Relaxed structures: LaAg2Al2

One point defect at a time was put into LaAg2Al2: Al vacancy (5-fold site); Ag vacancy (5-fold site). The perfect cell has 40 atoms. Its lattice was held, and the atoms relaxed.

LaAg2Al2 (P4/nmm), relaxed in r2SCAN+SOC:
{"group": "P4/nmm", "origin": 2, "cell": {"a": 4.446, "c": 10.791}, "sites": [["Ag", "2a", 0.25, 0.75, 0], ["Ag", "2c", 0.25, 0.25, 0.6301], ["Al", "2b", 0.25, 0.75, 0.5], ["Al", "2c", 0.25, 0.25, 0.8688], ["La", "2c", 0.25, 0.25, 0.2507]]}

A neutral Al vacancy (5-fold site) in LaAg2Al2 (P4/nmm), 40-atom cell, relaxed in r2SCAN:
{"group": "I4mm", "cell": {"a": 8.894, "c": 21.591}, "sites": [["Ag", "2a", 0, 0, 0.3136], ["Ag", "2a", 0, 0, 0.8127], ["Ag", "4b", 0, 0.5, 0.3181], ["Ag", "8c", 0.249, 0.249, 0.1847], ["Ag", "8d", 0, 0.2402, 0.5002], ["Ag", "8d", 0, 0.2472, 0.9993], ["Al", "2a", 0, 0, 0.9316], ["Al", "4b", 0, 0.5, 0.4372], ["Al", "8c", 0.2484, 0.2484, 0.065], ["Al", "8d", 0, 0.2541, 0.7498], ["Al", "8d", 0, 0.2541, 0.2506], ["La", "2a", 0, 0, 0.1238], ["La", "2a", 0, 0, 0.6276], ["La", "4b", 0, 0.5, 0.1231], ["La", "8c", 0.2491, 0.2491, 0.3755]]}

A neutral Al vacancy (5-fold site) in LaAg2Al2 (P4/nmm), 40-atom cell, relaxed in PBEsol:
{"group": "I4mm", "cell": {"a": 8.822, "c": 21.32}, "sites": [["Ag", "2a", 0, 0, 0.319], ["Ag", "2a", 0, 0, 0.8121], ["Ag", "4b", 0, 0.5, 0.3179], ["Ag", "8c", 0.2484, 0.2484, 0.1847], ["Ag", "8d", 0, 0.2362, 0.4988], ["Ag", "8d", 0, 0.2466, 0.9993], ["Al", "2a", 0, 0, 0.931], ["Al", "4b", 0, 0.5, 0.4376], ["Al", "8c", 0.2492, 0.2492, 0.065], ["Al", "8d", 0, 0.2504, 0.2513], ["Al", "8d", 0, 0.2542, 0.7495], ["La", "2a", 0, 0, 0.1233], ["La", "2a", 0, 0, 0.6283], ["La", "4b", 0, 0.5, 0.1223], ["La", "8c", 0.2495, 0.2495, 0.3755]]}

A neutral Al vacancy (5-fold site) in LaAg2Al2 (P4/nmm), 40-atom cell, relaxed in r2SCAN+SOC:
{"group": "I4mm", "cell": {"a": 8.891, "c": 21.583}, "sites": [["Ag", "2a", 0, 0, 0.3136], ["Ag", "2a", 0, 0, 0.8128], ["Ag", "4b", 0, 0.5, 0.3179], ["Ag", "8c", 0.249, 0.249, 0.1847], ["Ag", "8d", 0, 0.2403, 0.5002], ["Ag", "8d", 0, 0.2473, 0.9993], ["Al", "2a", 0, 0, 0.9317], ["Al", "4b", 0, 0.5, 0.4371], ["Al", "8c", 0.2484, 0.2484, 0.065], ["Al", "8d", 0, 0.2539, 0.7498], ["Al", "8d", 0, 0.254, 0.2506], ["La", "2a", 0, 0, 0.1237], ["La", "2a", 0, 0, 0.6275], ["La", "4b", 0, 0.5, 0.1232], ["La", "8c", 0.2491, 0.2491, 0.3755]]}

A neutral Ag vacancy (5-fold site) in LaAg2Al2 (P4/nmm), 40-atom cell, relaxed in r2SCAN:
{"group": "I4mm", "cell": {"a": 8.894, "c": 21.591}, "sites": [["Ag", "2a", 0, 0, 0.8209], ["Ag", "4b", 0, 0.5, 0.3132], ["Ag", "8c", 0.2483, 0.2483, 0.1883], ["Ag", "8d", 0, 0.2475, 0.5025], ["Ag", "8d", 0, 0.2552, 0.0021], ["Al", "2a", 0, 0, 0.3348], ["Al", "2a", 0, 0, 0.9395], ["Al", "4b", 0, 0.5, 0.4339], ["Al", "8c", 0.249, 0.249, 0.068], ["Al", "8d", 0, 0.2357, 0.2551], ["Al", "8d", 0, 0.2421, 0.7524], ["La", "2a", 0, 0, 0.1238], ["La", "2a", 0, 0, 0.6278], ["La", "4b", 0, 0.5, 0.1307], ["La", "8c", 0.2483, 0.2483, 0.8773]]}

A neutral Ag vacancy (5-fold site) in LaAg2Al2 (P4/nmm), 40-atom cell, relaxed in PBEsol:
{"group": "I4mm", "cell": {"a": 8.822, "c": 21.32}, "sites": [["Ag", "2a", 0, 0, 0.8189], ["Ag", "4b", 0, 0.5, 0.3141], ["Ag", "8c", 0.2468, 0.2468, 0.1883], ["Ag", "8d", 0, 0.2393, 0.5001], ["Ag", "8d", 0, 0.2547, 0.0021], ["Al", "2a", 0, 0, 0.3425], ["Al", "2a", 0, 0, 0.9384], ["Al", "4b", 0, 0.5, 0.4349], ["Al", "8c", 0.25, 0.25, 0.5678], ["Al", "8d", 0, 0.2339, 0.2569], ["Al", "8d", 0, 0.2455, 0.7518], ["La", "2a", 0, 0, 0.1228], ["La", "2a", 0, 0, 0.6295], ["La", "4b", 0, 0.5, 0.1289], ["La", "8c", 0.2461, 0.2461, 0.8771]]}

A neutral Ag vacancy (5-fold site) in LaAg2Al2 (P4/nmm), 40-atom cell, relaxed in r2SCAN+SOC:
{"group": "I4mm", "cell": {"a": 8.891, "c": 21.583}, "sites": [["Ag", "2a", 0, 0, 0.8208], ["Ag", "4b", 0, 0.5, 0.3133], ["Ag", "8c", 0.2483, 0.2483, 0.1883], ["Ag", "8d", 0, 0.2474, 0.5024], ["Ag", "8d", 0, 0.2551, 0.0021], ["Al", "2a", 0, 0, 0.3348], ["Al", "2a", 0, 0, 0.9395], ["Al", "4b", 0, 0.5, 0.434], ["Al", "8c", 0.249, 0.249, 0.068], ["Al", "8d", 0, 0.2358, 0.255], ["Al", "8d", 0, 0.2423, 0.7524], ["La", "2a", 0, 0, 0.1238], ["La", "2a", 0, 0, 0.6279], ["La", "4b", 0, 0.5, 0.1307], ["La", "8c", 0.2483, 0.2483, 0.8773]]}
